Relaxed structures: CuAlO2

In CuAlO2, every Cu atom was replaced by Li, Ag or Au. Each began in the structure of CuAlO2, and the atoms and the lattice relaxed within its symmetry.

CuAlO2 (R-3m), relaxed in LDA (VASP):
{"group": "R-3m", "cell": {"a": 2.825, "c": 16.77}, "sites": [["Al", "3b", 0, 0, 0.5], ["Cu", "3a", 0, 0, 0], ["O", "6c", 0, 0, 0.1094]]}

CuAlO2 (R-3m), relaxed in PBE (CP2K):
{"group": "R-3m", "cell": {"a": 2.881, "c": 17.19}, "sites": [["Al", "3b", 0, 0, 0.5], ["Cu", "3a", 0, 0, 0], ["O", "6c", 0, 0, 0.1104]]}

LiAlO2 (R-3m), unstable to distortion according to a learned potential, relaxed in LDA (VASP):
{"group": "R-3m", "cell": {"a": 2.848, "c": 16.265}, "sites": [["Al", "3b", 0, 0, 0.5], ["Li", "3a", 0, 0, 0], ["O", "6c", 0, 0, 0.1068]]}

LiAlO2 (R-3m), unstable to distortion according to a learned potential, relaxed in PBE (CP2K):
{"group": "R-3m", "cell": {"a": 2.898, "c": 16.575}, "sites": [["Al", "3b", 0, 0, 0.5], ["Li", "3a", 0, 0, 0], ["O", "6c", 0, 0, 0.1071]]}

AgAlO2 (R-3m), relaxed in LDA (VASP):
{"group": "R-3m", "cell": {"a": 2.855, "c": 18.1}, "sites": [["Ag", "3a", 0, 0, 0], ["Al", "3b", 0, 0, 0.5], ["O", "6c", 0, 0, 0.1141]]}

AgAlO2 (R-3m), relaxed in PBE (CP2K):
{"group": "R-3m", "cell": {"a": 2.917, "c": 18.587}, "sites": [["Ag", "3a", 0, 0, 0], ["Al", "3b", 0, 0, 0.5], ["O", "6c", 0, 0, 0.1151]]}

AuAlO2 (R-3m), relaxed in LDA (VASP) (doubtful):
{"group": "R-3m", "cell": {"a": 2.874, "c": 18.138}, "sites": [["Al", "3b", 0, 0, 0.5], ["Au", "3a", 0, 0, 0], ["O", "6c", 0, 0, 0.1148]]}

AuAlO2 (R-3m), relaxed in r2SCAN+rVV10 (VASP):
{"group": "R-3m", "cell": {"a": 2.891, "c": 18.311}, "sites": [["Al", "3b", 0, 0, 0.5], ["Au", "3a", 0, 0, 0], ["O", "6c", 0, 0, 0.1152]]}

AuAlO2 (R-3m), relaxed in PBE (CP2K):
{"group": "R-3m", "cell": {"a": 2.93, "c": 18.559}, "sites": [["Al", "3b", 0, 0, 0.5], ["Au", "3a", 0, 0, 0], ["O", "6c", 0, 0, 0.1156]]}
